Relaxed structures: Sr4N2BrI

One point defect at a time was put into Sr4N2BrI: Sr vacancy (site 1 of 2); Sr vacancy (site 2 of 2); Sr interstitial. The perfect cell has 32 atoms. Its lattice was held, and the atoms relaxed.

Sr4N2BrI (R-3m), relaxed in r2SCAN:
{"group": "R-3m", "cell": {"a": 3.975, "c": 45.218}, "sites": [["Br", "3b", 0, 0, 0.5], ["I", "3a", 0, 0, 0], ["N", "6c", 0, 0, 0.2471], ["Sr", "6c", 0, 0, 0.1154], ["Sr", "6c", 0, 0, 0.3903]]}

Sr4N2BrI (R-3m), relaxed in PBEsol:
{"group": "R-3m", "cell": {"a": 3.924, "c": 44.821}, "sites": [["Br", "3b", 0, 0, 0.5], ["I", "3a", 0, 0, 0], ["N", "6c", 0, 0, 0.2472], ["Sr", "6c", 0, 0, 0.1155], ["Sr", "6c", 0, 0, 0.39]]}

A neutral Sr vacancy (site 1 of 2) in Sr4N2BrI (R-3m), 32-atom cell, spin-polarized, relaxed in r2SCAN:
{"group": "R3m", "cell": {"a": 7.95, "c": 45.218}, "sites": [["Br", "3a", 0, 0, 0.4997], ["Br", "9b", 0.1671, 0.3342, 0.8334], ["I", "3a", 0, 0, 0.0014], ["I", "9b", 0.1682, 0.3364, 0.334], ["N", "3a", 0, 0, 0.2474], ["N", "3a", 0, 0, 0.7541], ["N", "9b", 0.0002, 0.5001, 0.2472], ["N", "9b", 0.1806, 0.3612, 0.0831], ["Sr", "3a", 0, 0, 0.3882], ["Sr", "3a", 0, 0, 0.6093], ["Sr", "3a", 0, 0, 0.8837], ["Sr", "9b", 0.0008, 0.5004, 0.6096], ["Sr", "9b", 0.0022, 0.5011, 0.8842], ["Sr", "9b", 0.1674, 0.3349, 0.4504], ["Sr", "9b", 0.1678, 0.3357, 0.725]]}

A neutral Sr vacancy (site 1 of 2) in Sr4N2BrI (R-3m), 32-atom cell, spin-polarized, relaxed in PBEsol:
{"group": "R3m", "cell": {"a": 7.847, "c": 44.821}, "sites": [["Br", "3a", 0, 0, 0.5003], ["Br", "9b", 0.1669, 0.3339, 0.8338], ["I", "3a", 0, 0, 0.0011], ["I", "9b", 0.1688, 0.3376, 0.3335], ["N", "3a", 0, 0, 0.2475], ["N", "3a", 0, 0, 0.754], ["N", "9b", 0.0002, 0.5001, 0.2473], ["N", "9b", 0.181, 0.3621, 0.0832], ["Sr", "3a", 0, 0, 0.3873], ["Sr", "3a", 0, 0, 0.6095], ["Sr", "3a", 0, 0, 0.8835], ["Sr", "9b", 0.0005, 0.5003, 0.61], ["Sr", "9b", 0.0013, 0.5006, 0.1168], ["Sr", "9b", 0.0026, 0.5013, 0.884], ["Sr", "9b", 0.1685, 0.3369, 0.7252]]}

A neutral Sr vacancy (site 2 of 2) in Sr4N2BrI (R-3m), 32-atom cell, spin-polarized, relaxed in r2SCAN:
{"group": "R3m", "cell": {"a": 7.95, "c": 45.218}, "sites": [["Br", "3a", 0, 0, 0.9985], ["Br", "9b", 0.0045, 0.5023, 0.9993], ["I", "3a", 0, 0, 0.5002], ["I", "9b", 0.0043, 0.5022, 0.5001], ["N", "3a", 0, 0, 0.2515], ["N", "3a", 0, 0, 0.7468], ["N", "9b", 0.0277, 0.5138, 0.256], ["N", "9b", 0.1667, 0.3334, 0.0804], ["Sr", "3a", 0, 0, 0.1108], ["Sr", "3a", 0, 0, 0.385], ["Sr", "3a", 0, 0, 0.6175], ["Sr", "9b", 0.0011, 0.5006, 0.8886], ["Sr", "9b", 0.0022, 0.5011, 0.614], ["Sr", "9b", 0.1672, 0.3344, 0.7181], ["Sr", "9b", 0.1675, 0.3349, 0.4434]]}

A neutral Sr vacancy (site 2 of 2) in Sr4N2BrI (R-3m), 32-atom cell, spin-polarized, relaxed in PBEsol:
{"group": "R3m", "cell": {"a": 7.847, "c": 44.821}, "sites": [["Br", "3a", 0, 0, 0.9989], ["Br", "9b", 0.0061, 0.5031, 0.9999], ["I", "3a", 0, 0, 0.4996], ["I", "9b", 0.0044, 0.5022, 0.4997], ["N", "3a", 0, 0, 0.2515], ["N", "3a", 0, 0, 0.7468], ["N", "9b", 0.0001, 0.5, 0.7471], ["N", "9b", 0.0285, 0.5142, 0.2557], ["Sr", "3a", 0, 0, 0.1112], ["Sr", "3a", 0, 0, 0.3849], ["Sr", "3a", 0, 0, 0.6182], ["Sr", "9b", 0.0035, 0.5017, 0.6136], ["Sr", "9b", 0.1671, 0.3342, 0.7178], ["Sr", "9b", 0.1675, 0.3351, 0.2221], ["Sr", "9b", 0.1676, 0.3353, 0.4437]]}

A neutral Sr interstitial in Sr4N2BrI (R-3m), 32-atom cell, spin-polarized, relaxed in r2SCAN:
{"group": "R3m", "cell": {"a": 7.95, "c": 45.218}, "sites": [["Br", "3a", 0, 0, 0.4995], ["Br", "9b", 0.0064, 0.5032, 0.5006], ["I", "3a", 0, 0, 0.0015], ["I", "9b", 0.0203, 0.5102, 0.9938], ["N", "3a", 0, 0, 0.2444], ["N", "3a", 0, 0, 0.7558], ["N", "9b", 0.0109, 0.5054, 0.757], ["N", "9b", 0.1668, 0.3335, 0.578], ["Sr", "3a", 0, 0, 0.1224], ["Sr", "3a", 0, 0, 0.3913], ["Sr", "3a", 0, 0, 0.6067], ["Sr", "3a", 0, 0, 0.6998], ["Sr", "3a", 0, 0, 0.8827], ["Sr", "9b", 0.0022, 0.5011, 0.6063], ["Sr", "9b", 0.167, 0.334, 0.2159], ["Sr", "9b", 0.1679, 0.3359, 0.4496], ["Sr", "9b", 0.1844, 0.3689, 0.7291]]}

A neutral Sr interstitial in Sr4N2BrI (R-3m), 32-atom cell, spin-polarized, relaxed in PBEsol:
{"group": "R3m", "cell": {"a": 7.847, "c": 44.821}, "sites": [["Br", "3a", 0, 0, 0.4993], ["Br", "9b", 0.0067, 0.5034, 0.5004], ["I", "3a", 0, 0, 0.0008], ["I", "9b", 0.0245, 0.5122, 0.995], ["N", "3a", 0, 0, 0.2448], ["N", "3a", 0, 0, 0.7538], ["N", "9b", 0.0004, 0.5002, 0.2451], ["N", "9b", 0.0081, 0.504, 0.7562], ["Sr", "3a", 0, 0, 0.1223], ["Sr", "3a", 0, 0, 0.3914], ["Sr", "3a", 0, 0, 0.6074], ["Sr", "3a", 0, 0, 0.6993], ["Sr", "3a", 0, 0, 0.8827], ["Sr", "9b", 0.0023, 0.5012, 0.6068], ["Sr", "9b", 0.1671, 0.3343, 0.2159], ["Sr", "9b", 0.168, 0.3361, 0.4498], ["Sr", "9b", 0.185, 0.3701, 0.7285]]}
